Relaxed structures: Y4BiAs2Se

One point defect at a time was put into Y4BiAs2Se: Se-on-As antisite (site 2 of 2); Y-on-Bi antisite; Bi interstitial. The perfect cell has 32 atoms. Its lattice was held, and the atoms relaxed.

A neutral Se-on-As antisite (site 2 of 2) in Y4BiAs2Se (P2/m), 32-atom cell, relaxed in r2SCAN:
{"group": "C2/m", "cell": {"a": 14.505, "b": 16.751, "c": 8.43, "beta": 125.06}, "sites": [["As", "2d", 0, 0.5, 0.5], ["As", "4h", 0, 0.2496, 0.5], ["As", "8j", 0.2494, 0.1247, 0.4997], ["Bi", "2a", 0, 0, 0], ["Bi", "2b", 0, 0.5, 0], ["Bi", "4g", 0, 0.2516, 0], ["Se", "2c", 0, 0, 0.5], ["Se", "8j", 0.249, 0.1246, 0.9979], ["Y", "4i", 0.2421, 0.5, 0.7332], ["Y", "4i", 0.2462, 0, 0.7358], ["Y", "8j", 0.0043, 0.3753, 0.271], ["Y", "8j", 0.0047, 0.1275, 0.2663], ["Y", "8j", 0.242, 0.25, 0.733]]}

A neutral Se-on-As antisite (site 2 of 2) in Y4BiAs2Se (P2/m), 32-atom cell, relaxed in PBEsol:
{"group": "C2/m", "cell": {"a": 14.324, "b": 16.53, "c": 8.329, "beta": 125.05}, "sites": [["As", "2d", 0, 0.5, 0.5], ["As", "4h", 0, 0.2497, 0.5], ["As", "8j", 0.2495, 0.1248, 0.4998], ["Bi", "2a", 0, 0, 0], ["Bi", "2b", 0, 0.5, 0], ["Bi", "4g", 0, 0.2513, 0], ["Se", "2c", 0, 0, 0.5], ["Se", "8j", 0.2493, 0.1247, 0.9984], ["Y", "4i", 0.2418, 0.5, 0.7341], ["Y", "4i", 0.2451, 0, 0.7361], ["Y", "8j", 0.0037, 0.3753, 0.2708], ["Y", "8j", 0.004, 0.127, 0.2672], ["Y", "8j", 0.2418, 0.2499, 0.7341]]}

A neutral Y-on-Bi antisite in Y4BiAs2Se (P2/m), 32-atom cell, relaxed in r2SCAN:
{"group": "C2/m", "cell": {"a": 14.505, "b": 16.751, "c": 8.43, "beta": 125.06}, "sites": [["As", "2c", 0, 0, 0.5], ["As", "2d", 0, 0.5, 0.5], ["As", "4h", 0, 0.2542, 0.5], ["As", "8j", 0.2486, 0.1248, 0.4976], ["Bi", "2b", 0, 0.5, 0], ["Bi", "4g", 0, 0.2436, 0], ["Se", "8j", 0.2493, 0.3746, 0.0008], ["Y", "2a", 0, 0, 0], ["Y", "4i", 0.2319, 0.5, 0.7261], ["Y", "4i", 0.2402, 0, 0.7287], ["Y", "8j", 0.0026, 0.1304, 0.2854], ["Y", "8j", 0.005, 0.375, 0.2677], ["Y", "8j", 0.2432, 0.2501, 0.7334]]}

A neutral Y-on-Bi antisite in Y4BiAs2Se (P2/m), 32-atom cell, relaxed in PBEsol:
{"group": "C2/m", "cell": {"a": 14.324, "b": 16.53, "c": 8.329, "beta": 125.05}, "sites": [["As", "2c", 0, 0, 0.5], ["As", "2d", 0, 0.5, 0.5], ["As", "4h", 0, 0.2547, 0.5], ["As", "8j", 0.2477, 0.1243, 0.4956], ["Bi", "2b", 0, 0.5, 0], ["Bi", "4g", 0, 0.2445, 0], ["Se", "8j", 0.2494, 0.3748, 0.0006], ["Y", "2a", 0, 0, 0], ["Y", "4i", 0.2307, 0.5, 0.7274], ["Y", "4i", 0.2402, 0, 0.7299], ["Y", "8j", 0.0014, 0.1309, 0.2842], ["Y", "8j", 0.0046, 0.3753, 0.268], ["Y", "8j", 0.2429, 0.2501, 0.7343]]}

A neutral Bi interstitial in Y4BiAs2Se (P2/m), 32-atom cell, relaxed in r2SCAN:
33
Lattice="4.8446 0 6.8989 -7.2526 8.3756 0.0024 -7.2526 -8.3756 0.0024" pbc="T T T"
Y -2.702 0.412 1.57
Y -9.954 3.784 1.573
Y -9.862 -0.115 1.721
Y -2.61 4.311 1.718
Y -6.197 -6.288 1.755
Y -6.2 -2.09 1.807
Y -6.197 2.108 1.755
Y -6.361 6.286 1.965
Se -2.05 -2.09 2.32
As -4.973 -4.213 3.342
As -8.606 -2.09 3.349
As -4.973 0.034 3.342
As 2.292 0.051 3.34
As -8.611 1.977 3.327
As -1.358 2.219 3.325
As -4.96 4.145 3.342
As -0.613 -2.09 4.408
Y -3.548 -2.09 4.767
Y -3.749 -6.267 4.925
Y -3.749 2.088 4.925
Y -3.764 6.286 4.89
Y -7.343 -4.068 4.963
Y -7.343 -0.112 4.963
Y -0.018 0.448 5.08
Y -7.271 3.748 5.082
Bi 1.017 -2.09 6.732
Bi -2.559 -4.181 6.802
Se -6.183 -2.09 6.795
Bi -2.559 0.002 6.802
Bi 4.705 -0.011 6.792
Se -6.176 1.825 6.794
Se 1.077 2.371 6.791
Bi -2.548 4.208 6.795

A neutral Bi interstitial in Y4BiAs2Se (P2/m), 32-atom cell, relaxed in PBEsol:
33
Lattice="4.785 0 6.817 -7.1621 8.2652 0.0015 -7.1621 -8.2652 0.0015" pbc="T T T"
Y -2.668 0.438 1.562
Y -9.83 3.703 1.563
Y -6.107 -6.204 1.728
Y -9.748 -0.123 1.695
Y -6.107 2.08 1.728
Y -2.586 4.264 1.693
Y -6.125 -2.062 1.801
Y -6.254 6.203 1.931
Se -2.019 -2.062 2.276
As -4.91 -4.159 3.297
As -8.5 -2.062 3.311
As -4.91 0.035 3.297
As 2.26 0.049 3.303
As -8.499 1.928 3.289
As -1.337 2.213 3.288
As -4.902 4.092 3.305
As -0.617 -2.062 4.351
Y -3.542 -2.062 4.701
Y -3.722 6.203 4.817
Y -3.713 -6.185 4.868
Y -7.24 -4.006 4.909
Y -7.24 -0.118 4.909
Y -3.713 2.06 4.868
Y -0.009 0.466 5.017
Y -7.172 3.675 5.019
Bi -2.519 -4.113 6.714
Se -6.108 -2.062 6.716
Bi 1.012 -2.062 6.67
Bi -2.519 -0.012 6.714
Bi 4.641 -0.02 6.712
Se -6.096 1.779 6.712
Se 1.066 2.362 6.711
Bi -2.521 4.16 6.714
